Crystal record: Zr2MnIr2CuAl2 (P-4m2)

This crystal was modelled from Zr2MnIr2NiAl2 (P-4m2) by replacing Ni by Cu.

Our DFT code relaxed the cell in PBEsol, with our DFT code's soft PAW datasets, plane waves to 420 eV, Gaussian smearing of 0.1 eV. A copy was also relaxed with the hybrid HSE06 (our DFT code), the machine-learned potential MACE-MPA-0 and r2SCAN (VASP).

Computing times, on virtual CPUs of a shared AMD EPYC server
Method | k-points | One run
PBEsol (our DFT code) | 8×8×6 | 41 s on 1 CPU
r2SCAN-L (VASP) | 8×8×6 | not given
r2SCAN (VASP) | 8×8×6 | not given
HSE03 (our DFT code) | 7×7×5 | 55 s on 4 CPUs
HSE06 (our DFT code) | 7×7×5 | 54 s on 4 CPUs
MACE-MPA-0 | n/a | under 1 s on 1 CPU
One run is the wall time to compute the 8-atom cell from scratch, at fixed geometry with those k-points, plus any analysis of its bands, orbitals and charges, which differs between methods.

The properties listed below are for a state with no moment on Mn. The formation energy's elemental references include antiferromagnetic fcc Mn. HSE06 tends to make a metal's bands too wide and its moments too large, so a GGA is often nearer to measurement. The density of states is a broadened average over interpolated bands, and can be 20% or more from the value at the Fermi level itself.

The crystal is tetragonal (P-4m2). Its primitive cell in JSON:
{"lattice_angstrom": [[4.3724, 0.0, 0.0], [0.0, 4.3724, 0.0], [0.0, 0.0, 6.262]], "species": ["Al", "Al", "Mn", "Cu", "Zr", "Zr", "Ir", "Ir"], "fractional": [[0.0, 0.5, 0.7564], [0.5, 0.0, 0.2436], [0.0, 0.0, 0.0], [0.5, 0.5, 0.5], [0.0, 0.5, 0.2464], [0.5, 0.0, 0.7536], [0.5, 0.5, 0.0], [0.0, 0.0, 0.5]]}

Property | Method and value
Formation energy (eV/atom) | PBEsol gives −0.641, HSE06 gives −0.616, MACE-MPA-0 gives −0.618, r2SCAN gives −0.689
Volume per atom (Å³) | PBEsol gives 14.96, HSE06 gives 15.18, MACE-MPA-0 gives 15.74, r2SCAN gives 15.22
Bulk modulus (GPa) | MACE-MPA-0 gives 152
Density of states at E_F (states/eV per atom) | PBEsol gives 0.46, HSE06 gives 0.25, r2SCAN gives 0.39
Highest phonon at Γ (cm⁻¹) | HSE06 gives 343, MACE-MPA-0 gives 283

It has no band gap in PBEsol. It has none in HSE03 or HSE06 either.

At 0 K, HSE06 finds no imaginary vibration at the zone centre.